Relaxed structures: SbFeO3

One point defect at a time was put into SbFeO3: O vacancy; Fe vacancy; Sb vacancy. The perfect cell has 30 atoms. Its lattice was held, and the atoms relaxed.

A neutral O vacancy in SbFeO3 (R3c), 30-atom cell, spin-polarized, relaxed in PBEsol (VASP):
29
Lattice="-2.7706 0 4.7988 5.5412 0 0 0 13.726 0" pbc="T T T"
O 2.41 7.54 0.013
Fe 5.467 3.801 0.074
Sb -0.049 6.74 0.212
O 3.886 9.818 0.292
O 1.623 3.041 0.582
O 1.353 9.911 1.081
O 4.17 2.969 1.225
O -0.36 12.125 1.312
Fe 2.766 1.508 1.508
Sb 2.8 11.353 1.496
Sb 2.677 4.439 1.689
O 0.369 5.261 1.683
Fe 2.646 8.443 1.679
O 1.078 0.74 2.065
O -1.5 0.673 2.696
O 3.182 9.875 2.936
Fe 0.006 12.95 3.021
Sb 0 2.153 3.136
O 1.645 7.53 3.06
O 2.326 2.996 3.157
Fe 0.001 6.012 3.384
Sb 0.159 8.947 3.415
O 1.724 12.164 3.511
O -1.745 5.428 3.867
O -1.268 12.151 4.232
O 0.359 0.703 4.604
O 1.323 5.288 4.588
Sb 2.789 13.598 4.598
Fe -2.69 10.676 4.684

A neutral Fe vacancy in SbFeO3 (R3c), 30-atom cell, spin-polarized, relaxed in PBEsol (VASP):
29
Lattice="-2.7706 0 4.7988 5.5412 0 0 0 13.726 0" pbc="T T T"
Fe 0 3.781 0
Sb 0 6.717 0
Sb 0 13.374 0
O 3.326 9.854 0.144
O 1.686 3.003 0.52
O 4.247 3.003 1.2
O 0.383 5.264 1.484
Fe 2.771 1.486 1.6
Sb 2.771 4.438 1.6
Fe 2.771 8.332 1.6
Sb 2.771 11.261 1.6
O -0.876 12.247 1.585
O 1.232 9.854 1.846
O 0.997 0.775 2.018
O -1.046 7.545 2.091
O 1.482 7.545 2.847
O 3.753 9.854 2.809
O -1.522 0.775 2.926
O 2.378 3.003 3.078
Sb 0 2.214 3.199
Fe 0 6.044 3.199
Sb 0 9 3.199
O 1.836 12.247 3.248
Fe 0 13.041 3.199
O -1.677 5.264 3.725
O 1.294 5.264 4.388
O 0.524 0.775 4.654
O -0.436 7.545 4.659
O -0.96 12.247 4.765

A neutral Sb vacancy in SbFeO3 (R3c), 30-atom cell, spin-polarized, relaxed in PBEsol (VASP):
29
Lattice="-2.7706 0 4.7988 5.5412 0 0 0 13.726 0" pbc="T T T"
Fe 0 4.054 0
Fe 0 10.674 0
Sb 0 13.606 0
O 1.69 3.028 0.456
O 3.941 9.87 0.636
O 1.351 9.87 1.068
O 4.301 3.028 1.236
O -0.299 12.165 1.489
Fe 2.771 1.482 1.6
Sb 2.771 4.378 1.6
Fe 2.771 8.283 1.6
Sb 2.771 11.28 1.6
O 0.889 5.138 1.664
O 1.105 0.737 2.145
O -1.187 7.611 2.26
O 1.407 7.611 2.64
O -1.465 0.737 2.769
O 2.321 3.028 3.107
O 3.02 9.87 3.094
Sb 0 2.235 3.199
O -1.774 5.138 3.197
Fe 0 6.072 3.199
Sb 0 9 3.199
Fe 0 12.994 3.199
O 1.631 12.165 3.795
O -1.332 12.165 4.314
O 0.36 0.737 4.683
O 0.885 5.138 4.737
O -0.22 7.611 4.697
